Relaxed structures: MgZn2SSe2

One point defect at a time was put into MgZn2SSe2: S-on-Mg antisite; S vacancy; Se vacancy. The perfect cell has 54 atoms. Its lattice was held, and the atoms relaxed.

A neutral S-on-Mg antisite in MgZn2SSe2 (I-4m2), 54-atom cell, relaxed in HSE06:
54
Lattice="0 -12.0414 0 12.0414 0 0 6.0207 6.0207 8.5826" pbc="T T T"
S 12.044 -11.482 0.673
Se 1.988 -8.064 1.53
Se 10.059 -8.064 1.53
Se 6.023 -8.043 1.524
Se 1.965 -4.05 1.503
Se 10.081 -4.05 1.503
Se 6.023 -4.029 1.522
Se 6.023 0.005 1.481
Se 1.92 0.018 1.773
Se 10.126 0.018 1.773
Zn 6.023 -2.011 2.923
Zn 10.054 -6.051 2.95
Zn 14.033 -6.051 2.95
Zn 6.023 -6.036 2.967
Zn 10.095 -2.176 3.041
Zn 13.992 -2.176 3.041
Zn 6.023 2 2.96
Zn 10.03 2.124 3.12
Zn 14.058 2.124 3.12
S 3.995 -6.048 4.209
S 8.051 -6.048 4.209
S 3.996 -1.986 4.192
S 8.05 -1.986 4.192
S 12.044 -6.04 4.273
S 12.044 -2.06 4.349
S 4.045 1.993 4.278
S 8.001 1.993 4.278
S 12.044 2.036 4.358
Zn 4.034 -4.03 5.458
Zn 8.012 -4.03 5.458
Zn 4.12 -8.029 5.569
Zn 7.926 -8.029 5.569
Zn 12.044 -7.988 5.639
Zn 12.044 -4.09 5.626
Zn 4.04 -0.021 5.55
Zn 8.006 -0.021 5.55
Zn 12.044 -0.004 5.604
Se 6.023 -3.995 6.791
Se 9.987 -4.027 6.977
Se 14.1 -4.027 6.977
Se 6.023 -0.049 6.994
Se 10.016 -0.016 6.988
Se 14.071 -0.016 6.988
Se 9.989 4.009 6.991
Se 14.099 4.009 6.991
Se 6.023 4.127 6.995
Mg 6.023 2.074 8.415
Mg 9.946 -6.029 8.529
Mg 14.142 -6.029 8.529
Mg 6.023 -2.147 8.494
Mg 10.027 -2.025 8.557
Mg 14.061 -2.025 8.557
Mg 10.025 2.001 8.553
Mg 14.062 2.001 8.553

A neutral S-on-Mg antisite in MgZn2SSe2 (I-4m2), 54-atom cell, relaxed in PBEsol:
54
Lattice="0 -11.9124 0 11.9124 0 0 5.9562 5.9562 8.5296" pbc="T T T"
S 11.915 -11.296 0.597
Se 1.944 -3.998 1.515
Se 5.959 -3.992 1.54
Se 9.973 -3.998 1.515
Se 5.959 -0.006 1.502
Se 1.985 -7.971 1.565
Se 5.959 -7.967 1.55
Se 9.932 -7.971 1.565
Se 1.96 0.034 1.738
Se 9.958 0.034 1.738
Zn 9.943 -5.97 2.95
Zn 13.886 -5.97 2.95
Zn 5.959 -1.996 2.927
Zn 5.959 -5.975 2.965
Zn 9.97 -2.112 3.009
Zn 13.859 -2.112 3.009
Zn 5.959 1.964 2.964
Zn 9.905 2.077 3.106
Zn 13.925 2.077 3.106
S 3.957 -5.99 4.193
S 7.96 -5.99 4.193
S 11.915 -5.969 4.24
S 3.965 -1.983 4.191
S 7.952 -1.983 4.191
S 11.915 -2.017 4.293
S 4.013 1.96 4.271
S 7.904 1.96 4.271
S 11.915 2.003 4.305
Zn 3.97 -4.006 5.423
Zn 7.947 -4.006 5.423
Zn 4.084 -7.956 5.529
Zn 7.833 -7.956 5.529
Zn 11.915 -4.023 5.546
Zn 4.006 -0.032 5.522
Zn 7.911 -0.032 5.522
Zn 11.915 -0.002 5.541
Zn 11.915 -7.914 5.564
Se 5.959 -3.986 6.778
Se 9.895 -3.978 6.906
Se 13.934 -3.978 6.906
Se 9.914 -0.017 6.92
Se 13.916 -0.017 6.92
Se 9.886 3.957 6.905
Se 13.943 3.957 6.905
Se 5.959 -0.072 6.964
Se 5.959 4.145 6.96
Mg 5.959 2.072 8.356
Mg 9.857 -5.974 8.464
Mg 13.972 -5.974 8.464
Mg 5.959 -2.147 8.505
Mg 9.924 -2 8.507
Mg 13.905 -2 8.507
Mg 9.92 1.981 8.498
Mg 13.909 1.981 8.498

A neutral S-on-Mg antisite in MgZn2SSe2 (I-4m2), 54-atom cell, relaxed in r2SCAN:
54
Lattice="0 -11.9849 0 11.9849 0 0 5.9925 5.9925 8.5447" pbc="T T T"
S 11.987 -11.387 0.634
Se 1.991 -8.021 1.545
Se 5.995 -8.01 1.534
Se 9.999 -8.021 1.545
Se 1.961 -4.025 1.509
Se 5.995 -4.013 1.528
Se 10.028 -4.025 1.509
Se 5.995 -0.002 1.491
Se 1.958 0.022 1.749
Se 10.031 0.022 1.749
Zn 10.004 -6.015 2.947
Zn 13.971 -6.015 2.947
Zn 5.995 -2.007 2.925
Zn 5.995 -6.009 2.963
Zn 10.036 -2.142 3.022
Zn 13.939 -2.142 3.022
Zn 5.995 1.984 2.959
Zn 9.972 2.098 3.105
Zn 14.002 2.098 3.105
S 3.979 -6.022 4.197
S 8.011 -6.022 4.197
S 11.987 -6.009 4.249
S 3.984 -1.989 4.191
S 8.005 -1.989 4.191
S 11.987 -2.039 4.311
S 4.03 1.978 4.267
S 7.959 1.978 4.267
S 11.987 2.019 4.32
Zn 4.001 -4.025 5.437
Zn 7.989 -4.025 5.437
Zn 4.101 -7.998 5.542
Zn 7.888 -7.998 5.542
Zn 4.026 -0.024 5.528
Zn 7.964 -0.024 5.528
Zn 11.987 -7.959 5.589
Zn 11.987 -4.058 5.574
Zn 11.987 -0.003 5.561
Se 5.995 -3.973 6.774
Se 9.951 -4.007 6.935
Se 14.023 -4.007 6.935
Se 9.973 -0.017 6.945
Se 14.001 -0.017 6.945
Se 9.948 3.984 6.939
Se 14.027 3.984 6.939
Se 5.995 -0.053 6.971
Se 5.995 4.117 6.961
Mg 5.995 2.073 8.388
Mg 9.914 -6.008 8.485
Mg 14.061 -6.008 8.485
Mg 5.995 -2.132 8.494
Mg 9.983 -2.014 8.52
Mg 13.991 -2.014 8.52
Mg 9.981 1.991 8.512
Mg 13.994 1.991 8.512

A neutral S vacancy in MgZn2SSe2 (I-4m2), 54-atom cell, relaxed in HSE06:
53
Lattice="0 -12.0414 0 12.0414 0 0 6.0207 6.0207 8.5826" pbc="T T T"
Mg 7.971 -7.998 0.001
Mg 0.049 -4.01 0.029
Mg 4.065 -4.01 0.025
Mg 7.971 -0.023 0.001
Mg 4.062 -8.052 0.051
Mg 4.062 0.031 0.051
Se 1.974 -7.997 1.556
Se 10.004 -8.02 1.558
Se 2.054 -4.01 1.603
Se 6.087 -4.01 1.566
Se 10.054 -4.01 1.561
Se 1.974 -0.023 1.556
Se 10.004 -0.001 1.558
Se 6.002 -8.131 1.685
Se 6.002 0.111 1.685
Zn 13.499 -10.031 2.701
Zn 6.033 -6.045 2.976
Zn 10.03 -6.014 3.002
Zn 6.033 -1.976 2.976
Zn 10.03 -2.007 3.002
Zn 9.878 2.01 2.988
Zn 14.071 -6.006 3.06
Zn 14.071 -2.015 3.06
Zn 5.611 2.01 3.499
S 4.045 -6.068 4.298
S 8.042 -6.023 4.301
S 12.042 -6.013 4.295
S 4.045 -1.953 4.298
S 8.042 -1.998 4.301
S 12.042 -2.007 4.295
S 7.975 2.01 4.345
S 11.904 2.01 4.321
Zn 4.166 0.243 5.405
Zn 4.166 3.778 5.405
Zn 8.087 -8.03 5.6
Zn 12.075 -7.998 5.605
Zn 4.016 -4.01 5.57
Zn 8.039 -4.01 5.57
Zn 12.04 -4.01 5.593
Zn 8.087 0.009 5.6
Zn 12.075 -0.022 5.605
Se 14.161 0.03 6.909
Se 14.161 3.99 6.909
Se 6.024 -4.01 7.004
Se 10.034 -4.01 7.027
Se 14.047 -4.01 7.018
Se 6.055 0.038 7.001
Se 6.055 3.982 7.001
Se 10.083 -0.018 7.059
Se 10.083 4.038 7.059
Mg 18.009 -6.043 8.536
Mg 18.009 -1.978 8.536
Mg 14.087 2.01 8.525

A neutral S vacancy in MgZn2SSe2 (I-4m2), 54-atom cell, relaxed in PBEsol:
53
Lattice="0 -11.9124 0 11.9124 0 0 5.9562 5.9562 8.5296" pbc="T T T"
Mg 0.058 -3.967 0.031
Mg 4.027 -3.967 0.029
Mg 4.02 -7.972 0.064
Mg 4.02 0.037 0.064
Se 1.945 -7.905 1.572
Se 9.886 -7.932 1.571
Se 2.039 -3.967 1.624
Se 6.036 -3.967 1.578
Se 9.946 -3.967 1.57
Se 1.945 -0.03 1.572
Se 9.886 -0.003 1.571
Se 5.936 -8.068 1.725
Se 5.936 0.133 1.725
Zn 13.317 -9.924 2.685
Zn 5.968 -5.98 2.972
Zn 9.923 -5.947 2.996
Zn 5.968 -1.955 2.972
Zn 9.923 -1.988 2.996
Zn 9.758 1.989 2.981
Zn 13.923 -5.942 3.063
Zn 13.923 -1.993 3.063
Zn 5.534 1.989 3.521
S 4.007 -6.013 4.277
S 7.956 -5.959 4.274
S 11.911 -5.948 4.269
S 7.956 -1.976 4.274
S 11.911 -1.987 4.269
S 4.007 -1.922 4.277
S 7.876 1.989 4.323
S 11.75 1.989 4.303
Zn 4.143 0.294 5.317
Zn 4.143 3.684 5.317
Zn 3.973 -3.967 5.518
Zn 7.955 -3.967 5.52
Zn 11.911 -3.967 5.546
Zn 8.008 -7.94 5.558
Zn 11.953 -7.913 5.558
Zn 8.008 0.005 5.558
Zn 11.953 -0.022 5.558
Se 14.034 0.03 6.819
Se 14.034 3.947 6.819
Se 5.96 -3.967 6.934
Se 5.987 0.042 6.926
Se 5.987 3.935 6.926
Se 9.926 -3.967 6.963
Se 13.897 -3.967 6.954
Se 9.983 -0.023 6.999
Se 9.983 4.001 6.999
Mg 17.805 -5.98 8.48
Mg 17.805 -1.954 8.48
Mg 13.829 -1.946 8.526
Mg 13.941 1.989 8.452
Mg 13.829 5.924 8.526

A neutral S vacancy in MgZn2SSe2 (I-4m2), 54-atom cell, relaxed in r2SCAN:
53
Lattice="0 -11.9849 0 11.9849 0 0 5.9925 5.9925 8.5447" pbc="T T T"
Mg 0.053 -3.992 0.03
Mg 4.048 -3.992 0.027
Mg 4.04 -8.016 0.057
Mg 4.04 0.033 0.057
Se 1.961 -7.96 1.565
Se 9.952 -7.981 1.561
Se 2.048 -3.992 1.61
Se 6.066 -3.992 1.566
Se 10.007 -3.992 1.562
Se 1.961 -0.024 1.565
Se 9.952 -0.002 1.561
Se 5.971 -8.1 1.699
Se 5.971 0.117 1.699
Zn 13.411 -9.984 2.688
Zn 6.006 -6.015 2.969
Zn 9.983 -5.984 2.995
Zn 6.006 -1.968 2.969
Zn 9.983 -1.999 2.995
Zn 9.823 2.001 2.981
Zn 14.007 -5.977 3.059
Zn 14.007 -2.007 3.059
Zn 5.562 2.001 3.516
S 4.03 -6.042 4.28
S 8.005 -5.995 4.282
S 11.984 -5.985 4.276
S 8.005 -1.988 4.282
S 11.984 -1.999 4.276
S 4.03 -1.941 4.28
S 7.931 2.001 4.327
S 11.835 2.001 4.306
Zn 4.164 0.273 5.348
Zn 4.164 3.729 5.348
Zn 3.997 -3.992 5.538
Zn 8.003 -3.992 5.538
Zn 8.053 -7.991 5.57
Zn 12.022 -7.961 5.575
Zn 11.982 -3.992 5.562
Zn 8.053 0.008 5.57
Zn 12.022 -0.022 5.575
Se 14.107 0.031 6.855
Se 14.107 3.971 6.855
Se 5.996 -3.992 6.963
Se 9.986 -3.992 6.988
Se 13.981 -3.992 6.977
Se 6.027 0.039 6.957
Se 10.04 -0.02 7.021
Se 6.027 3.963 6.957
Se 10.04 4.022 7.021
Mg 17.92 -6.016 8.498
Mg 13.921 -1.964 8.543
Mg 17.92 -1.968 8.498
Mg 14.025 2.001 8.477
Mg 13.921 5.965 8.543

A neutral Se vacancy in MgZn2SSe2 (I-4m2), 54-atom cell, relaxed in HSE06:
{"group": "Imm2", "cell": {"a": 12.041, "b": 12.041, "c": 17.165}, "sites": [["Mg", "2a", 0, 0, 0.6672], ["Mg", "4c", 0.1481, 0.5, 0.1562], ["Mg", "4d", 0, 0.3338, 0.6666], ["Mg", "8e", 0.1662, 0.1677, 0.1671], ["S", "2b", 0, 0.5, 0.4163], ["S", "4c", 0.1667, 0, 0.9174], ["S", "4d", 0, 0.1668, 0.4165], ["S", "8e", 0.1648, 0.3356, 0.9189], ["Se", "2b", 0, 0.5, 0.7585], ["Se", "4c", 0.1667, 0, 0.2581], ["Se", "4c", 0.171, 0, 0.5763], ["Se", "4d", 0, 0.1672, 0.7586], ["Se", "4d", 0, 0.1729, 0.0748], ["Se", "8e", 0.1659, 0.3375, 0.2558], ["Se", "8e", 0.1669, 0.3331, 0.5752], ["Zn", "2a", 0, 0, 0.3416], ["Zn", "2a", 0, 0, 0.9928], ["Zn", "4c", 0.1658, 0.5, 0.4919], ["Zn", "4c", 0.167, 0.5, 0.8421], ["Zn", "4d", 0, 0.3334, 0.3403], ["Zn", "4d", 0, 0.3531, 0.9996], ["Zn", "8e", 0.1666, 0.1668, 0.8422], ["Zn", "8e", 0.1667, 0.166, 0.4917]]}

A neutral Se vacancy in MgZn2SSe2 (I-4m2), 54-atom cell, relaxed in PBEsol:
{"group": "Imm2", "cell": {"a": 11.912, "b": 11.912, "c": 17.059}, "sites": [["Mg", "2b", 0, 0.5, 0.6678], ["Mg", "4c", 0.1456, 0, 0.1542], ["Mg", "4d", 0, 0.1662, 0.6666], ["Mg", "8e", 0.1661, 0.332, 0.1672], ["S", "2a", 0, 0, 0.416], ["S", "4c", 0.1667, 0.5, 0.9177], ["S", "4d", 0, 0.333, 0.4162], ["S", "8e", 0.1647, 0.1641, 0.9191], ["Se", "2a", 0, 0, 0.76], ["Se", "4c", 0.1667, 0.5, 0.2595], ["Se", "4c", 0.1709, 0.5, 0.5751], ["Se", "4d", 0, 0.326, 0.0732], ["Se", "4d", 0, 0.3324, 0.7604], ["Se", "8e", 0.1663, 0.1614, 0.257], ["Se", "8e", 0.1669, 0.167, 0.5737], ["Zn", "2b", 0, 0.5, 0.3425], ["Zn", "2b", 0, 0.5, 0.9923], ["Zn", "4c", 0.1655, 0, 0.491], ["Zn", "4c", 0.1671, 0, 0.8429], ["Zn", "4d", 0, 0.1447, 0.9993], ["Zn", "4d", 0, 0.1665, 0.3407], ["Zn", "8e", 0.1664, 0.3342, 0.4908], ["Zn", "8e", 0.1667, 0.333, 0.8433]]}

A neutral Se vacancy in MgZn2SSe2 (I-4m2), 54-atom cell, relaxed in r2SCAN:
{"group": "Imm2", "cell": {"a": 11.985, "b": 11.985, "c": 17.089}, "sites": [["Mg", "2b", 0, 0.5, 0.668], ["Mg", "4c", 0.1581, 0, 0.1609], ["Mg", "4d", 0, 0.1663, 0.6665], ["Mg", "8e", 0.1645, 0.3321, 0.1652], ["S", "2a", 0, 0, 0.4163], ["S", "4c", 0.1664, 0.5, 0.9179], ["S", "4d", 0, 0.3337, 0.4159], ["S", "8e", 0.1646, 0.1627, 0.9188], ["Se", "2a", 0, 0, 0.7586], ["Se", "4c", 0.166, 0.5, 0.2568], ["Se", "4c", 0.169, 0.5, 0.575], ["Se", "4d", 0, 0.3212, 0.0716], ["Se", "4d", 0, 0.3325, 0.7596], ["Se", "8e", 0.1667, 0.1674, 0.5742], ["Se", "8e", 0.1667, 0.1643, 0.2574], ["Zn", "2b", 0, 0.5, 0.3407], ["Zn", "2b", 0, 0.5, 0.9937], ["Zn", "4c", 0.166, 0, 0.4916], ["Zn", "4c", 0.1683, 0, 0.8411], ["Zn", "4d", 0, 0.129, 0.0014], ["Zn", "4d", 0, 0.1666, 0.3412], ["Zn", "8e", 0.1652, 0.3318, 0.8443], ["Zn", "8e", 0.1671, 0.3337, 0.4902]]}
